Relaxed structures: SnSb2O6

The Sn and Sb atoms of SnSb2O6 were arranged in different patterns on the sites that they share. All patterns used one cell of 18 atoms with 6 of these sites, and the atoms and the lattice relaxed.

SnSb2O6 (R3), R3 order with 50% unlike pairs, relaxed in PBEsol:
{"group": "R3", "cell": {"a": 5.641, "c": 14.728}, "sites": [["O", "9b", 0.027, 0.2788, 0.5728], ["O", "9b", 0.0436, 0.7545, 0.3934], ["Sb", "3a", 0, 0, 0.2724], ["Sb", "3a", 0, 0, 0.4833], ["Sn", "3a", 0, 0, 0.6798]]}

SnSb2O6 (R3), R3 order with 80% unlike pairs, relaxed in PBEsol:
{"group": "R3", "cell": {"a": 5.642, "c": 14.731}, "sites": [["O", "9b", 0.0815, 0.6935, 0.057], ["O", "9b", 0.0882, 0.3777, 0.2364], ["Sb", "3a", 0, 0, 0.4798], ["Sb", "3a", 0, 0, 0.6907], ["Sn", "3a", 0, 0, 0.2834]]}

SnSb2O6 (R3), R3 order with 45% unlike pairs, relaxed in PBEsol:
{"group": "R3", "cell": {"a": 5.626, "c": 30.064}, "sites": [["O", "9b", 0.0309, 0.4384, 0.9728], ["O", "9b", 0.0433, 0.761, 0.7133], ["O", "9b", 0.085, 0.3794, 0.4695], ["O", "9b", 0.0947, 0.7241, 0.8801], ["Sb", "3a", 0, 0, 0.1565], ["Sb", "3a", 0, 0, 0.3632], ["Sb", "3a", 0, 0, 0.6652], ["Sb", "3a", 0, 0, 0.7605], ["Sn", "3a", 0, 0, 0.2582], ["Sn", "3a", 0, 0, 0.8555]]}

SnSb2O6 (R3), R3 order with 35% unlike pairs, unstable to distortion according to a learned potential, relaxed in PBEsol:
{"group": "R3", "cell": {"a": 5.565, "c": 32.237}, "sites": [["O", "9b", 0.0189, 0.4336, 0.9778], ["O", "9b", 0.041, 0.2909, 0.801], ["O", "9b", 0.0454, 0.6184, 0.3838], ["O", "9b", 0.0845, 0.7133, 0.8742], ["Sb", "3a", 0, 0, 0.2564], ["Sb", "3a", 0, 0, 0.3584], ["Sb", "3a", 0, 0, 0.671], ["Sb", "3a", 0, 0, 0.7586], ["Sn", "3a", 0, 0, 0.1601], ["Sn", "3a", 0, 0, 0.8511]]}
